Relaxed structures: Y3Lu3Ta2O14

Shear strain was applied to Y3Lu3Ta2O14 between [010] and [001]. The strain is the decrease of the right angle between them, in hundredths of a radian. Indices refer to the conventional cell of the ordered crystal (C2). Only the atoms relaxed in the strained cells.

Y3Lu3Ta2O14 (C2), relaxed in PBEsol (VASP):
{"group": "C2", "cell": {"a": 10.371, "b": 7.445, "c": 7.347, "beta": 90.06}, "sites": [["Lu", "2b", 0, 0.4614, 0.5], ["Lu", "4c", 0.2319, 0.7684, 0.7393], ["O", "4c", 0.0715, 0.0005, 0.7501], ["O", "4c", 0.1228, 0.2074, 0.4727], ["O", "4c", 0.1242, 0.7924, 0.021], ["O", "4c", 0.129, 0.5029, 0.7456], ["O", "4c", 0.1292, 0.18, 0.0499], ["O", "4c", 0.1304, 0.8199, 0.4567], ["O", "4c", 0.1395, 0.4991, 0.2523], ["Ta", "2a", 0, 0.0014, 0], ["Ta", "2b", 0, 0.9979, 0.5], ["Y", "2a", 0, 0.5338, 0], ["Y", "4c", 0.2319, 0.2324, 0.7587]]}

Y3Lu3Ta2O14 (C2), +1.2% shear strain between [010] and [001], relaxed in r2SCAN (VASP):
22
Lattice="3.7391 0.0176 5.211 -3.7392 -0.0273 5.211 -0.0443 -7.3822 -0.0014" pbc="T T T"
O -0.007 -1.846 0.722
Lu -1.747 -1.927 2.42
Y 1.73 -1.783 2.425
Y -2.03 -5.603 2.784
Lu 1.969 -5.46 2.789
O -0.019 -1.869 3.754
O -0.012 -5.506 3.866
O -2.222 -3.497 3.933
O 2.365 -3.382 3.857
O -2.386 -0.371 3.871
O 2.201 -0.15 3.919
Ta -3.769 -7.408 5.209
Lu -0.305 -3.696 5.209
Ta 3.699 -3.674 5.21
Y 0.24 -0.003 5.214
O 2.153 -7.217 6.502
O -2.22 -3.92 6.486
O -2.434 -7.049 6.553
O 2.369 -3.983 6.566
O 0.009 -1.885 6.557
O -0.041 -5.525 6.667
O -0.029 -5.546 9.693

Y3Lu3Ta2O14 (C2), +1.2% shear strain between [010] and [001], relaxed in PBEsol (VASP):
22
Lattice="3.7222 0.0166 5.1856 -3.7223 -0.028 5.1856 -0.0441 -7.3477 -0.0001" pbc="T T T"
O -0.007 -1.837 0.738
Lu -1.735 -1.93 2.405
Y -2.024 -5.588 2.78
Lu 1.964 -5.424 2.781
O -0.018 -1.859 3.739
O -0.011 -5.482 3.849
O 2.357 -3.346 3.834
O -2.381 -0.386 3.847
O -2.201 -3.49 3.911
O 2.178 -0.146 3.898
Ta -3.756 -7.374 5.184
Lu -0.309 -3.681 5.186
Ta 3.685 -3.657 5.185
Y 0.252 -0.004 5.189
O 2.131 -7.19 6.473
O -2.429 -7.001 6.527
O 2.362 -3.986 6.539
O -2.199 -3.893 6.459
O 0.01 -1.876 6.525
O -0.04 -5.503 6.632
Y -2.005 -1.792 7.59
O -0.029 -5.522 9.625

Y3Lu3Ta2O14 (C2), +2.4% shear strain between [010] and [001], relaxed in r2SCAN (VASP):
22
Lattice="3.7391 0.0401 5.211 -3.7392 -0.0497 5.211 -0.0886 -7.3822 -0.0014" pbc="T T T"
O -0.018 -1.846 0.718
Lu -1.758 -1.94 2.419
Y 1.718 -1.771 2.425
Y -2.062 -5.614 2.783
Lu 1.936 -5.449 2.79
O -0.032 -1.87 3.754
O -0.045 -5.506 3.867
O -2.247 -3.509 3.931
O 2.338 -3.368 3.86
O -2.387 -0.387 3.871
O 2.202 -0.138 3.919
Ta -3.813 -7.43 5.208
Y 0.151 -7.383 5.216
Lu -0.329 -3.697 5.208
Ta 3.678 -3.651 5.21
O 2.107 -7.205 6.502
O -2.24 -3.931 6.486
O -2.479 -7.063 6.553
O 2.352 -3.971 6.569
O -0.002 -1.884 6.558
O -0.074 -5.525 6.667
O -0.061 -5.546 9.689

Y3Lu3Ta2O14 (C2), +2.4% shear strain between [010] and [001], relaxed in PBEsol (VASP):
22
Lattice="3.7222 0.0389 5.1856 -3.7223 -0.0504 5.1856 -0.0882 -7.3477 -0.0001" pbc="T T T"
O -0.019 -1.837 0.733
Lu -1.745 -1.942 2.405
Y -2.057 -5.599 2.78
Lu 1.93 -5.414 2.781
O -0.03 -1.859 3.739
O 2.33 -3.333 3.837
O -2.382 -0.401 3.846
O -0.044 -5.482 3.85
O -2.226 -3.501 3.911
O 2.179 -0.134 3.898
Ta -3.801 -7.395 5.183
Lu -0.331 -3.682 5.185
Ta 3.662 -3.635 5.185
Y 0.252 -0.002 5.193
O 2.086 -7.177 6.473
O -2.473 -7.016 6.527
O 2.344 -3.974 6.542
O -2.219 -3.905 6.458
O -0.001 -1.876 6.526
O -0.072 -5.503 6.633
Y -2.017 -1.803 7.59
O -0.062 -5.521 9.621

Y3Lu3Ta2O14 (C2), +3.6% shear strain between [010] and [001], relaxed in r2SCAN (VASP):
22
Lattice="3.7391 0.0625 5.211 -3.7393 -0.0721 5.211 -0.1329 -7.3822 -0.0014" pbc="T T T"
O -0.029 -1.845 0.714
Lu -1.768 -1.952 2.42
Y 1.706 -1.758 2.425
Y -2.094 -5.625 2.783
Lu 1.902 -5.437 2.791
O -0.043 -1.871 3.754
O -0.078 -5.505 3.869
O -2.27 -3.522 3.931
O 2.316 -3.352 3.86
O -2.387 -0.403 3.871
O 2.203 -0.125 3.918
Ta -3.858 -7.451 5.206
Y 0.108 -7.382 5.22
Lu -0.353 -3.699 5.209
Ta 3.656 -3.629 5.209
O 2.062 -7.194 6.502
O -2.262 -3.943 6.486
O -2.526 -7.076 6.554
O 2.333 -3.958 6.569
O -0.014 -1.884 6.558
O -0.107 -5.526 6.668
O -0.094 -5.546 9.685

Y3Lu3Ta2O14 (C2), +3.6% shear strain between [010] and [001], relaxed in PBEsol (VASP):
22
Lattice="3.7221 0.0613 5.1856 -3.7223 -0.0727 5.1856 -0.1323 -7.3477 -0.0001" pbc="T T T"
O -0.03 -1.836 0.729
Lu -1.755 -1.955 2.405
Y 1.694 -1.74 2.404
Y -2.089 -5.61 2.779
Lu 1.896 -5.403 2.781
O -0.042 -1.859 3.739
O 2.306 -3.318 3.839
O -2.382 -0.416 3.847
O -0.077 -5.482 3.852
O -2.249 -3.514 3.91
O 2.181 -0.122 3.897
Ta -3.845 -7.416 5.182
Y 0.121 -7.348 5.196
Lu -0.354 -3.683 5.185
Ta 3.641 -3.612 5.184
O 2.04 -7.166 6.474
O -2.519 -7.029 6.528
O 2.327 -3.962 6.544
O -2.24 -3.916 6.458
O -0.012 -1.876 6.526
O -0.105 -5.503 6.633
O -0.095 -5.521 9.617
